Relaxed structures: Pb3ZnSe4

In Pb3ZnSe4, every Se atom was replaced by S or Te. Each began in the structure of Pb3ZnSe4, and the atoms and the lattice relaxed within its symmetry.

Pb3ZnS4 (R-3m), held on the lattice of Pb3ZnSe4, relaxed in PBEsol (VASP):
{"group": "R-3m", "cell": {"a": 4.156, "c": 41.16}, "sites": [["Pb", "3b", 0, 0, 0.5], ["Pb", "6c", 0, 0, 0.2556], ["S", "6c", 0, 0, 0.1221], ["S", "6c", 0, 0, 0.3656], ["Zn", "3a", 0, 0, 0]]}
